Relaxed structures from a DFT study of interstitial Fe in AlN (P63mc)

They can include metastable forms and reference structures, such as a clean host or a free molecule. Learned potentials proposed many of the starting structures, and made any amorphous part.

A periodic cell (Al32FeN32, charge +3, atomic moments summing to 1 μB), relaxed in r2SCAN:
65
Lattice="7.7677 2.6908 -4.9791 -1.5535 8.0724 -4.9791 7.7677 2.6908 4.9791" pbc="T T T"
Fe 6.217 10.76 -9.171
N 4.727 9.909 -8.11
N 7.697 9.906 -8.111
Al 3.101 8.954 -7.454
Al 6.21 8.89 -7.381
N 7.768 6.408 -5.599
N 3.116 8.967 -5.562
N 9.293 8.984 -5.576
N 10.761 11.594 -5.599
N 4.714 6.259 -5.546
N 6.196 8.992 -5.522
Al 7.771 4.707 -5.109
Al 12.236 12.442 -5.11
Al 3.17 7.16 -4.979
Al 9.339 7.209 -4.972
Al 10.854 9.832 -4.973
Al 4.659 4.485 -4.927
Al 6.204 7.211 -4.936
Al 4.648 9.878 -4.929
Al 7.76 9.87 -4.938
N 7.763 4.405 -3.131
N 1.552 4.499 -3.091
N 10.877 4.487 -3.071
N 9.332 7.146 -3.08
N 3.093 7.168 -3.091
N 10.905 9.87 -3.08
N 13.979 9.862 -3.071
N 4.645 4.492 -3.047
N 6.218 7.176 -3.033
N 12.445 7.165 -3.035
N 4.655 9.855 -3.015
N 7.787 9.854 -3.024
Al 0.007 3.625 -2.515
Al 3.094 3.596 -2.465
Al 1.565 6.271 -2.489
Al 4.645 6.284 -2.465
Al 7.777 6.29 -2.475
Al 10.896 6.271 -2.466
Al 3.077 8.943 -2.515
Al 9.372 8.939 -2.523
Al 6.223 8.975 -2.483
Al 12.444 8.953 -2.466
Al 6.139 3.63 -2.395
Al 9.387 3.63 -2.402
N 3.096 3.586 -0.571
N 10.917 6.241 -0.567
N 4.655 6.287 -0.571
N 7.773 6.27 -0.582
N 9.447 8.896 -0.635
N 1.494 0.854 -0.506
N 6.202 3.593 -0.537
N 9.291 3.59 -0.543
N 14.058 6.233 -0.498
N 6.22 9.041 -0.506
Al 7.972 9.747 -0.133
Al 3.121 1.807 0.03
Al 4.645 4.492 0.039
Al 10.838 4.474 0.043
Al 9.365 7.127 0
Al 6.209 7.155 0.031
Al 7.75 4.488 0.05
N 10.875 4.48 1.947
N 7.773 4.494 1.964
Al 6.225 3.58 2.498
Al 9.32 3.575 2.496

A periodic cell (Al32FeN32, charge +3, atomic moments summing to 2.8 μB), relaxed in r2SCAN:
65
Lattice="7.7677 2.6908 -4.9791 -1.5535 8.0724 -4.9791 7.7677 2.6908 4.9791" pbc="T T T"
Fe 6.294 10.717 -9.046
N 4.732 9.916 -8.104
N 7.759 9.87 -8.069
Al 3.1 8.954 -7.454
Al 6.217 8.86 -7.35
N 4.703 6.271 -5.551
N 7.763 6.395 -5.596
N 3.111 8.97 -5.562
N 9.306 8.977 -5.557
N 10.771 11.605 -5.595
N 6.198 8.99 -5.506
Al 7.725 4.673 -5.145
Al 12.244 12.498 -5.148
Al 3.165 7.165 -4.977
Al 9.337 7.196 -4.971
Al 10.864 9.841 -4.971
Al 4.648 4.491 -4.95
Al 6.202 7.201 -4.932
Al 4.642 9.879 -4.926
Al 7.769 9.864 -4.931
N 7.759 4.4 -3.124
N 1.557 4.493 -3.088
N 4.645 4.493 -3.058
N 10.883 4.49 -3.071
N 9.327 7.141 -3.081
N 3.1 7.167 -3.089
N 12.427 7.175 -3.057
N 10.907 9.877 -3.082
N 13.98 9.854 -3.072
N 6.22 7.174 -3.034
N 4.652 9.858 -3.018
N 7.79 9.852 -3.016
Al 0.011 3.622 -2.513
Al 3.096 3.594 -2.47
Al 1.585 6.259 -2.47
Al 4.649 6.284 -2.47
Al 7.777 6.291 -2.474
Al 10.892 6.277 -2.469
Al 3.082 8.941 -2.513
Al 9.379 8.935 -2.533
Al 6.218 8.976 -2.49
Al 12.437 8.953 -2.469
Al 6.131 3.635 -2.389
Al 9.416 3.639 -2.371
N 3.095 3.584 -0.579
N 10.901 6.244 -0.572
N 4.656 6.289 -0.58
N 7.768 6.273 -0.582
N 13.994 6.271 -0.571
N 9.449 8.894 -0.643
N 1.488 0.86 -0.508
N 6.198 3.596 -0.533
N 9.293 3.59 -0.527
N 6.212 9.04 -0.51
Al 7.967 9.748 -0.182
Al 3.115 1.811 0.028
Al 4.635 4.498 0.032
Al 10.845 4.481 0.047
Al 9.359 7.129 0.002
Al 6.201 7.158 0.028
Al 7.746 4.493 0.053
N 10.878 4.478 1.946
N 7.77 4.495 1.961
Al 6.202 3.594 2.482
Al 9.316 3.579 2.489

A periodic cell (Al32FeN32, charge +3, atomic moments summing to 4.5 μB), relaxed in r2SCAN:
65
Lattice="7.7677 2.6908 -4.9791 -1.5535 8.0724 -4.9791 7.7677 2.6908 4.9791" pbc="T T T"
Fe 6.223 10.756 -8.878
N 4.695 9.887 -8.074
N 7.733 9.885 -8.069
Al 6.209 8.828 -7.327
N 4.698 6.266 -5.555
N 7.766 6.385 -5.601
N 3.117 8.968 -5.558
N 9.303 8.979 -5.569
N 10.781 11.606 -5.601
N 6.203 8.98 -5.494
Al 7.77 4.649 -5.193
Al 12.286 12.472 -5.193
Al 4.656 4.486 -4.953
Al 3.155 7.163 -4.98
Al 9.337 7.197 -4.974
Al 10.863 9.841 -4.974
Al 6.204 7.181 -4.929
Al 4.643 9.87 -4.923
Al 7.775 9.861 -4.927
N 7.766 4.443 -3.096
N 1.551 4.497 -3.091
N 4.632 4.5 -3.061
N 10.888 4.497 -3.079
N 9.329 7.147 -3.083
N 3.094 7.169 -3.091
N 13.977 9.847 -3.079
N 10.902 9.872 -3.083
N 6.216 7.163 -3.043
N 12.434 7.172 -3.048
N 4.656 9.855 -3.019
N 7.792 9.851 -3.021
Al 3.087 3.596 -2.469
Al 1.578 6.263 -2.482
Al 4.642 6.29 -2.469
Al 7.777 6.302 -2.47
Al 10.892 6.282 -2.471
Al 3.085 8.943 -2.521
Al 9.377 8.936 -2.528
Al 6.223 8.959 -2.504
Al 12.433 8.951 -2.471
Al 10.858 11.638 -2.469
Al 6.087 3.66 -2.351
Al 9.44 3.661 -2.348
N 1.527 0.875 -0.56
N 3.099 3.587 -0.578
N 4.656 6.284 -0.578
N 7.773 6.269 -0.58
N 10.903 6.25 -0.575
N 14.019 6.256 -0.554
N 9.428 8.907 -0.634
N 6.219 9.001 -0.56
N 6.2 3.595 -0.517
N 9.306 3.59 -0.515
Al 7.921 9.777 -0.235
Al 3.117 1.805 0.011
Al 4.631 4.501 0.043
Al 9.355 7.138 -0.001
Al 6.208 7.16 0.011
Al 7.755 4.496 0.056
Al 10.864 4.489 0.05
N 10.886 4.487 1.936
N 7.774 4.492 1.96
Al 6.212 3.588 2.48
Al 9.333 3.583 2.475
Al 7.778 6.309 2.458

A periodic cell (Al32FeN32, charge +3, atomic moments summing to 1 μB), relaxed in r2SCAN:
65
Lattice="7.7677 2.6908 -4.9791 -1.5535 8.0724 -4.9791 7.7677 2.6908 4.9791" pbc="T T T"
N 7.766 9.869 -8.059
N 4.622 9.899 -8.042
Al 6.174 9.012 -7.476
Al 3.113 8.962 -7.424
N 7.843 6.232 -5.627
N 4.678 6.28 -5.588
N 6.22 8.949 -5.588
N 9.328 8.967 -5.569
N 3.126 8.954 -5.543
N 10.861 11.664 -5.529
Al 3.126 7.162 -4.959
Al 6.207 7.176 -4.986
Al 4.678 9.85 -4.96
Al 7.765 9.821 -5.011
Al 10.862 9.875 -4.961
Al 12.411 12.558 -4.963
Al 7.705 4.437 -4.897
Al 9.33 7.248 -4.897
N 4.777 4.544 -3.115
N 3.116 7.161 -3.066
N 6.245 7.154 -3.094
N 12.424 7.171 -3.08
N 7.772 9.73 -3.116
N 4.676 9.861 -3.067
N 10.825 9.879 -3.062
N 13.859 9.934 -3.13
N 1.551 4.409 -3.002
N 7.801 4.477 -3.038
N 10.891 4.472 -3.033
N 9.343 7.144 -3.038
Al 3.301 3.697 -2.624
Al 6.255 3.593 -2.452
Al 1.562 6.293 -2.467
Al 4.685 6.305 -2.49
Al 7.778 6.269 -2.455
Al 6.2 8.93 -2.49
Al 9.335 8.925 -2.454
Al 3.126 8.956 -2.455
Al 12.369 8.978 -2.497
Al 9.343 3.578 -2.445
Al 10.892 6.26 -2.445
Fe 1.555 2.687 -1.707
N 1.561 0.971 -0.649
N 3.046 3.539 -0.647
N 4.634 6.269 -0.598
N 13.983 6.269 -0.588
N 6.207 8.992 -0.598
N 6.216 3.586 -0.548
N 9.318 3.572 -0.531
N 7.752 6.285 -0.54
N 10.885 6.283 -0.532
N 9.32 8.963 -0.55
Al 4.672 4.495 0.009
Al 7.773 4.491 0
Al 10.867 4.486 0.002
Al 6.167 7.2 -0.04
Al 9.317 7.163 0
Al 12.462 7.196 -0.031
Al 7.761 9.848 0.008
Al 3.186 1.745 0.088
N 7.829 4.521 1.978
N 10.802 4.523 1.984
Al 9.321 3.36 2.348
Al 7.568 6.392 2.349
Al 6.204 3.568 2.514

A periodic cell (Al32FeN32, charge -2), relaxed in r2SCAN:
65
Lattice="7.7677 2.6908 -4.9791 -1.5535 8.0724 -4.9791 7.7677 2.6908 4.9791" pbc="T T T"
N 4.573 9.849 -8.065
N 7.682 9.829 -8.026
Al 6.115 8.949 -7.473
Fe 1.303 8.034 -5.771
N 4.661 6.293 -5.593
N 7.709 6.376 -5.573
N 6.161 8.986 -5.61
N 9.307 8.994 -5.641
N 10.84 11.661 -5.625
N 3.15 9.093 -5.518
Al 7.737 9.875 -5.097
Al 10.873 9.864 -5.059
Al 7.729 4.577 -4.989
Al 3.137 7.184 -4.95
Al 6.179 7.227 -4.986
Al 9.3 7.227 -4.994
Al 4.664 9.917 -4.977
Al 12.351 12.552 -4.975
N 7.672 9.847 -3.262
N 10.929 9.829 -3.207
N 1.537 4.464 -3.068
N 4.646 4.503 -3.109
N 7.718 4.513 -3.093
N 3.112 7.186 -3.059
N 6.19 7.19 -3.095
N 9.296 7.247 -3.09
N 12.438 7.179 -3.084
N 13.978 9.85 -3.098
N 4.651 9.891 -3.079
N 10.86 4.553 -3.044
Al 9.291 3.601 -2.58
Al 3.098 3.588 -2.502
Al 6.18 3.577 -2.51
Al 1.533 6.273 -2.546
Al 4.66 6.279 -2.503
Al 7.761 6.314 -2.509
Al 10.844 6.349 -2.491
Al 3.092 8.997 -2.527
Al 6.207 8.993 -2.509
Al 12.415 8.973 -2.519
Al 9.282 9.14 -2.466
Al 10.705 11.577 -2.453
N 9.302 3.602 -0.676
N 1.543 1.38 -0.638
N 6.221 3.62 -0.613
N 3.138 3.725 -0.607
N 4.663 6.261 -0.634
N 7.752 6.26 -0.608
N 10.878 6.278 -0.622
N 13.967 6.289 -0.592
N 6.052 8.866 -0.604
N 9.366 8.812 -0.506
Al 10.855 4.486 -0.075
Al 4.686 4.518 -0.005
Al 7.776 4.476 -0.018
Al 6.179 7.114 -0.009
Al 9.323 7.109 0.017
Al 12.403 7.188 -0.019
Al 3.13 1.998 0.06
Al 7.608 9.566 0.061
N 10.858 4.559 1.775
N 7.767 4.477 1.873
Al 6.228 3.597 2.488
Al 9.38 3.553 2.5
Al 7.765 6.26 2.5

A periodic cell (Al78FeN78, charge +2), relaxed in r2SCAN:
157
Lattice="10.8748 2.6908 4.9791 6.2141 5.3816 -9.9581 -1.5535 8.0724 9.9581" pbc="T T T"
Fe 6.214 5.383 -9.222
Al 7.813 6.311 -7.421
N 4.664 6.275 -5.556
N 7.757 6.279 -5.557
N 10.844 6.272 -5.569
Al 4.663 4.484 -4.954
Al 7.763 4.487 -4.952
Al 6.211 7.176 -4.953
Al 9.314 7.178 -4.961
Al 12.374 7.171 -4.976
N 4.663 4.484 -3.064
N 7.771 4.483 -3.062
N 6.216 7.175 -3.064
N 9.327 7.167 -3.069
N 12.436 7.174 -3.08
N 15.567 7.194 -3.132
N 7.772 9.846 -3.094
N 10.877 9.864 -3.084
N 13.972 9.875 -3.068
Al 3.109 3.592 -2.48
Al 6.217 3.588 -2.474
Al 4.661 6.281 -2.475
Al 7.771 6.276 -2.474
Al 10.878 6.269 -2.479
Al 13.976 6.271 -2.49
Al 6.22 8.968 -2.48
Al 9.329 8.961 -2.492
Al 12.418 8.971 -2.482
Al 15.484 8.999 -2.441
N 3.096 3.584 -0.579
N 6.215 3.591 -0.576
N 4.659 6.284 -0.577
N 7.768 6.274 -0.577
N 10.888 6.271 -0.577
N 14.002 6.279 -0.6
N 9.341 8.95 -0.595
N 6.214 8.983 -0.58
N 12.441 8.968 -0.59
N 7.881 11.596 -0.645
N 10.905 11.651 -0.596
N 14.001 11.66 -0.583
N 1.502 0.869 -0.534
N 4.663 11.722 -0.533
Al 6.407 12.448 -0.112
Al 3.115 1.799 0.023
Al 1.578 4.538 0.002
Al 4.663 4.488 0.005
Al 7.771 4.482 0.015
Al 10.882 4.483 0.012
Al 3.113 7.191 0.007
Al 6.217 7.176 0.007
Al 9.328 7.167 -0.005
Al 12.444 7.179 -0.007
Al 7.8 9.823 -0.002
Al 4.662 9.86 0.029
Al 10.886 9.859 -0.003
Al 13.981 9.871 0.016
Al 12.445 12.549 -0.005
Al 9.378 12.55 -0.006
N -0.003 1.76 1.845
N 6.18 12.578 1.846
N 3.112 1.802 1.908
N 1.553 4.48 1.898
N 4.665 4.487 1.902
N 7.779 4.478 1.928
N 10.877 4.5 1.935
N 3.106 7.173 1.906
N 6.216 7.173 1.904
N 9.309 7.189 1.891
N 12.448 7.189 1.889
N 4.659 9.853 1.914
N 7.757 9.875 1.893
N 10.872 9.864 1.896
N 13.989 9.873 1.908
N 12.425 12.541 1.892
N 9.311 12.559 1.891
N 15.542 12.57 1.925
Al 10.879 6.331 2.44
Al 12.387 14.328 2.44
Al 3.116 3.599 2.497
Al 6.213 3.588 2.495
Al 9.33 3.585 2.486
Al 1.552 6.28 2.499
Al 4.663 6.279 2.496
Al 7.769 6.281 2.494
Al 3.1 8.958 2.503
Al 6.219 8.958 2.501
Al 9.318 8.98 2.489
Al 12.432 8.982 2.489
Al 4.66 11.602 2.539
Al 7.771 11.658 2.485
Al 10.867 11.651 2.487
Al 13.983 11.663 2.495
Al 9.321 14.35 2.494
N 10.876 6.412 4.339
N 12.315 14.288 4.34
N -0.001 3.572 4.378
N 3.112 3.583 4.391
N 6.227 3.579 4.397
N 9.373 3.558 4.447
N 1.555 6.273 4.4
N 4.669 6.277 4.392
N 7.782 6.271 4.397
N 3.106 8.973 4.399
N 6.214 8.97 4.397
N 9.303 8.997 4.387
N 12.434 9.002 4.39
N 10.848 11.648 4.385
N 4.661 11.66 4.404
N 7.744 11.673 4.375
N 13.982 11.685 4.397
Al 10.874 4.707 4.866
Al 13.791 15.138 4.867
Al 1.557 4.473 4.97
Al 4.663 4.486 4.978
Al 7.759 4.49 5.005
Al 3.117 7.175 4.971
Al 6.218 7.175 4.983
Al 9.296 7.226 4.981
Al 1.556 9.866 4.99
Al 4.661 9.857 4.999
Al 7.755 9.881 4.989
Al 10.864 9.868 4.986
Al 12.393 12.515 4.981
Al 9.305 12.554 4.985
N 0.016 7.17 6.91
N 3.128 7.18 6.865
N 6.223 7.18 6.881
N 9.326 7.174 6.877
N 1.545 9.864 6.902
N 4.663 9.867 6.894
N 7.771 9.869 6.89
N 10.876 9.866 6.888
N 9.321 12.552 6.886
N 12.431 12.56 6.878
Al 1.6 6.253 7.415
Al 4.675 6.276 7.464
Al 7.767 6.291 7.479
Al 10.875 6.289 7.466
Al -0.004 8.967 7.463
Al 3.11 8.966 7.47
Al 6.218 8.971 7.48
Al 9.324 8.974 7.482
Al 7.77 11.659 7.49
Al 10.872 11.658 7.48
N 3.093 8.962 9.371
N 6.217 8.969 9.384
N 9.326 8.969 9.387
N 7.774 11.658 9.395
N 10.879 11.658 9.385
Al 9.329 7.176 9.97
Al 4.655 9.868 9.951
Al 7.77 9.863 9.969
Al 10.881 9.864 9.966
N 4.643 9.872 11.847
N 7.757 9.86 11.893
Al 9.326 8.979 12.442

A periodic cell (Al78FeN78, atomic moments summing to 2 μB), relaxed in r2SCAN:
157
Lattice="10.8748 2.6908 4.9791 6.2141 5.3816 -9.9581 -1.5535 8.0724 9.9581" pbc="T T T"
Fe 6.214 5.382 -8.732
Al 7.795 6.298 -7.402
N 10.86 6.272 -5.563
N 4.651 6.284 -5.531
N 7.769 6.285 -5.53
Al 4.649 4.482 -4.964
Al 7.772 4.482 -4.964
Al 6.21 7.187 -4.965
Al 9.324 7.181 -4.959
Al 12.404 7.172 -4.973
N 4.655 4.486 -3.066
N 7.764 4.486 -3.065
N 15.424 7.116 -3.096
N 6.209 7.182 -3.067
N 9.316 7.175 -3.065
N 12.399 7.17 -3.074
N 7.77 9.859 -3.081
N 10.871 9.867 -3.076
N 13.968 9.874 -3.065
Al 3.104 3.588 -2.479
Al 6.209 3.588 -2.485
Al 4.659 6.281 -2.481
Al 7.76 6.282 -2.484
Al 10.86 6.274 -2.476
Al 13.939 6.257 -2.475
Al 6.215 8.974 -2.48
Al 9.322 8.968 -2.484
Al 12.421 8.965 -2.485
Al 15.502 8.988 -2.424
N 1.566 0.906 -0.594
N 3.106 3.592 -0.578
N 6.209 3.589 -0.586
N 4.66 6.283 -0.581
N 7.764 6.278 -0.587
N 10.871 6.276 -0.577
N 13.97 6.272 -0.576
N 6.218 8.971 -0.579
N 9.331 8.961 -0.589
N 12.431 8.967 -0.585
N 4.661 11.648 -0.592
N 7.828 11.627 -0.627
N 10.888 11.654 -0.59
N 13.987 11.661 -0.585
Al 6.308 12.506 -0.068
Al 3.111 1.797 0.018
Al 1.561 4.506 0.008
Al 4.661 4.49 0.008
Al 7.76 4.487 0.004
Al 10.872 4.483 0.009
Al 3.108 7.181 0.011
Al 6.215 7.176 0.009
Al 9.316 7.173 0.001
Al 12.426 7.177 0.007
Al 4.663 9.865 0.02
Al 7.783 9.851 0.006
Al 10.879 9.862 0.004
Al 13.972 9.873 0.021
Al 9.345 12.552 0.006
Al 12.434 12.551 0.002
N 3.115 1.803 1.916
N -0.005 1.92 1.882
N 1.561 4.511 1.907
N 4.662 4.491 1.907
N 7.761 4.486 1.901
N 10.874 4.49 1.911
N 3.109 7.182 1.91
N 6.218 7.176 1.908
N 9.316 7.176 1.896
N 12.434 7.182 1.901
N 7.783 9.85 1.904
N 4.662 9.857 1.919
N 10.88 9.859 1.904
N 13.981 9.873 1.916
N 6.323 12.497 1.883
N 12.433 12.547 1.897
N 9.347 12.551 1.904
N 15.536 12.557 1.907
Al 3.106 3.597 2.496
Al 6.21 3.587 2.496
Al 9.313 3.592 2.486
Al 1.555 6.293 2.499
Al 4.663 6.284 2.495
Al 7.768 6.277 2.496
Al 10.874 6.299 2.466
Al 3.101 8.974 2.498
Al 6.222 8.969 2.499
Al 9.328 8.963 2.496
Al 12.432 8.973 2.499
Al 7.807 11.638 2.506
Al 10.885 11.651 2.496
Al 13.985 11.665 2.503
Al 9.321 14.346 2.495
Al 12.408 14.339 2.464
Al 4.661 11.628 2.558
N -0.002 3.602 4.402
N 3.105 3.589 4.396
N 6.209 3.586 4.397
N 9.305 3.597 4.383
N 1.555 6.284 4.4
N 4.664 6.28 4.394
N 7.768 6.281 4.397
N 10.874 6.347 4.354
N 3.105 8.973 4.397
N 6.214 8.971 4.401
N 9.317 8.979 4.394
N 12.43 8.983 4.397
N 4.658 11.653 4.43
N 7.772 11.655 4.407
N 10.867 11.653 4.395
N 13.981 11.665 4.403
N 12.368 14.318 4.353
Al 10.873 4.591 4.909
Al 13.888 15.197 4.909
Al 1.554 4.486 4.983
Al 4.658 4.487 4.984
Al 7.76 4.487 4.994
Al 3.113 7.18 4.979
Al 6.215 7.178 4.987
Al 9.312 7.195 4.987
Al 1.551 9.865 4.988
Al 4.659 9.856 5.001
Al 7.766 9.867 4.993
Al 10.871 9.867 4.989
Al 12.414 12.542 4.989
Al 9.319 12.553 4.992
N 0.007 7.173 6.89
N 3.118 7.178 6.874
N 6.215 7.18 6.886
N 9.312 7.202 6.885
N 1.555 9.867 6.884
N 4.657 9.863 6.896
N 7.761 9.871 6.893
N 10.868 9.867 6.889
N 12.409 12.54 6.887
N 9.313 12.555 6.893
Al 1.575 6.268 7.444
Al 4.666 6.278 7.471
Al 7.77 6.286 7.474
Al 10.873 6.327 7.482
Al 0.004 8.972 7.467
Al 3.104 8.966 7.478
Al 6.212 8.97 7.48
Al 9.314 8.981 7.481
Al 7.76 11.662 7.481
Al 10.862 11.654 7.481
N 3.107 8.965 9.377
N 6.214 8.968 9.38
N 9.319 8.974 9.382
N 7.763 11.661 9.381
N 10.87 11.658 9.382
Al 9.32 7.179 9.969
Al 4.656 9.868 9.959
Al 7.765 9.868 9.967
Al 10.875 9.866 9.967
N 4.652 9.87 11.854
N 7.762 9.864 11.869
Al 9.322 8.966 12.447

A periodic cell (Al78FeN78, charge -1, atomic moments summing to 1 μB), relaxed in r2SCAN:
157
Lattice="10.8748 2.6908 4.9791 6.2141 5.3816 -9.9581 -1.5535 8.0724 9.9581" pbc="T T T"
Fe 6.335 5.309 -8.428
Al 7.853 6.355 -7.341
N 10.885 6.275 -5.557
N 4.643 6.287 -5.512
N 7.801 6.297 -5.476
Al 4.645 4.48 -4.967
Al 6.211 7.188 -4.969
Al 12.446 7.176 -4.973
Al 9.354 7.192 -4.936
N 4.653 4.483 -3.065
N 7.766 4.483 -3.067
N 6.208 7.18 -3.066
N 12.399 7.17 -3.073
N 7.772 9.858 -3.077
N 10.871 9.867 -3.071
N 13.961 9.874 -3.082
N 15.425 7.131 -3.035
N 9.326 7.182 -3.05
Al 3.106 3.578 -2.478
Al 6.208 3.581 -2.496
Al 4.66 6.276 -2.482
Al 7.763 6.284 -2.496
Al 10.868 6.277 -2.477
Al 13.946 6.264 -2.473
Al 6.214 8.972 -2.481
Al 9.323 8.973 -2.471
Al 12.425 8.962 -2.485
Al 15.491 8.993 -2.424
N 1.591 0.912 -0.648
N 3.108 3.585 -0.579
N 6.206 3.581 -0.598
N 4.662 6.278 -0.581
N 7.766 6.282 -0.598
N 10.872 6.274 -0.584
N 13.962 6.267 -0.568
N 6.221 8.968 -0.579
N 9.33 8.964 -0.576
N 12.429 8.963 -0.58
N 4.664 11.618 -0.649
N 7.801 11.64 -0.616
N 10.886 11.655 -0.583
N 13.982 11.657 -0.587
Al 6.24 12.541 -0.056
Al 3.102 1.786 0.011
Al 4.658 4.482 0.001
Al 7.754 4.488 -0.026
Al 10.874 4.481 -0.01
Al 3.106 7.171 0.007
Al 6.216 7.176 0.003
Al 9.319 7.168 0.003
Al 12.421 7.169 0.015
Al 4.664 9.872 0.009
Al 7.776 9.863 0.013
Al 10.88 9.862 0.011
Al 13.97 9.871 0.03
Al 9.329 12.547 0.014
Al 12.435 12.555 0.009
N 3.15 1.82 1.918
N -0.017 1.907 1.943
N 1.56 4.502 1.906
N 4.661 4.496 1.9
N 7.739 4.498 1.854
N 10.875 4.48 1.873
N 3.103 7.17 1.905
N 6.216 7.173 1.902
N 9.326 7.159 1.901
N 12.427 7.167 1.912
N 4.659 9.82 1.916
N 7.799 9.831 1.913
N 10.888 9.857 1.911
N 13.976 9.866 1.925
N 6.377 12.467 1.901
N 9.371 12.547 1.912
N 15.536 12.544 1.889
N 12.446 12.556 1.906
Al 9.296 3.6 2.428
Al 3.112 3.606 2.498
Al 6.212 3.591 2.487
Al 1.554 6.281 2.492
Al 4.662 6.284 2.492
Al 7.766 6.271 2.487
Al 10.875 6.258 2.498
Al 9.341 8.946 2.499
Al 3.096 8.958 2.495
Al 6.23 8.961 2.499
Al 12.432 8.956 2.507
Al 7.835 11.624 2.513
Al 10.905 11.653 2.503
Al 13.991 11.661 2.507
Al 9.344 14.344 2.498
Al 12.443 14.356 2.496
Al 4.634 11.549 2.619
N 9.227 3.639 4.269
N 0.001 3.606 4.408
N 3.109 3.594 4.401
N 6.195 3.589 4.389
N 1.556 6.279 4.392
N 4.66 6.281 4.393
N 7.758 6.29 4.388
N 10.87 6.252 4.387
N 3.106 8.963 4.395
N 6.217 8.966 4.403
N 9.331 8.958 4.398
N 12.429 8.957 4.402
N 7.793 11.646 4.419
N 10.892 11.656 4.401
N 13.985 11.654 4.404
N 12.446 14.363 4.386
N 4.657 11.621 4.485
Al 10.827 4.41 4.978
Al 1.554 4.486 4.987
Al 4.659 4.489 4.987
Al 7.749 4.492 4.968
Al 3.107 7.173 4.982
Al 6.215 7.173 4.985
Al 9.329 7.157 4.987
Al 12.415 7.152 4.986
Al 4.659 9.832 5.025
Al 1.552 9.86 4.981
Al 7.777 9.854 4.991
Al 10.881 9.86 4.986
Al 6.226 12.549 4.987
Al 9.338 12.554 4.992
Al 12.443 12.575 4.989
Al 14.019 15.322 4.977
N 0.009 7.166 6.866
N 3.114 7.172 6.877
N 6.213 7.176 6.883
N 9.309 7.198 6.886
N 4.658 9.847 6.91
N 1.566 9.864 6.869
N 7.761 9.865 6.889
N 10.871 9.864 6.884
N 12.415 12.54 6.888
N 9.319 12.556 6.891
Al 0.003 8.97 7.443
Al 1.563 6.27 7.458
Al 4.665 6.276 7.476
Al 7.769 6.279 7.469
Al 10.871 6.313 7.483
Al 3.1 8.959 7.488
Al 6.214 8.961 7.482
Al 9.316 8.974 7.47
Al 7.762 11.659 7.466
Al 10.871 11.653 7.469
N 3.112 8.96 9.385
N 6.217 8.963 9.373
N 9.32 8.97 9.365
N 7.763 11.66 9.361
N 10.873 11.654 9.365
Al 7.768 9.865 9.949
Al 9.319 7.175 9.959
Al 4.663 9.864 9.961
Al 10.874 9.862 9.954
N 7.769 9.866 11.831
N 4.674 9.869 11.859
Al 9.318 8.962 12.422
